Computed properties of In4AlPBi4 (Imm2)

This crystal was built from In4AlPSb4 (Imm2; itself made from InSb by substitution) by replacing Sb by Bi.

Method
The geometry is from r2SCAN (VASP, 450 eV cutoff) under symmetry constraints. Values from PBEsol (VASP) and the machine-learned potential PET-OMAD-S follow a separate relaxation.

Computing times, on virtual CPUs of a shared Intel Xeon server
Method | k-points | One run
r2SCAN (VASP) | 7×7×7 | not given
r2SCAN (GPAW) | 7×7×7 | 41 min on 8 CPUs
PBEsol (VASP) | 7×7×7 | not given
SCAN+rVV10 (VASP) | 7×7×7 | not given
HSE06 (VASP) | 4×4×4 | not given
PET-OMAD-S | n/a | 1 s on 1 CPU
One run is the wall time to compute the 10-atom cell from scratch, at fixed geometry with those k-points, plus any analysis of its bands, orbitals and charges, which differs between methods.

The formation energy's elemental references include orthorhombic P. The density of states is a broadened average over interpolated bands, and can be 20% or more from the value at the Fermi level itself.

Structure
The crystal is orthorhombic (Imm2). Its primitive cell in extended XYZ format, in Å:
10
Lattice="-4.553 0 0 0 0 -6.4573 2.2765 -11.6008 -3.2287" pbc="T T T"
Al 0 0 -6.186
P -2.277 0 -5.02
In 0 -4.623 -6.545
In -2.277 -6.978 -3.316
In 0 -9.641 -6.547
In -2.277 -1.959 -3.318
Bi -2.277 -4.489 -4.793
Bi 0 -7.111 -8.022
Bi -2.277 -9.509 -4.763
Bi 0 -2.091 -1.535

Properties
Property | Method and value
Formation energy (eV/atom) | r2SCAN gives −0.094, PBEsol gives 0.035, PET-OMAD-S gives 0.032
Volume per atom (Å³) | r2SCAN gives 34.11, PBEsol gives 33.59, PET-OMAD-S gives 33.53
Bulk modulus (GPa) | PET-OMAD-S gives 40
Density of states at E_F (states/eV per atom) | r2SCAN gives 0.05, PBEsol gives 0.09

It has no band gap in r2SCAN.

Stability
At 0 K, PET-OMAD-S finds no imaginary vibration in a supercell of 80 atoms.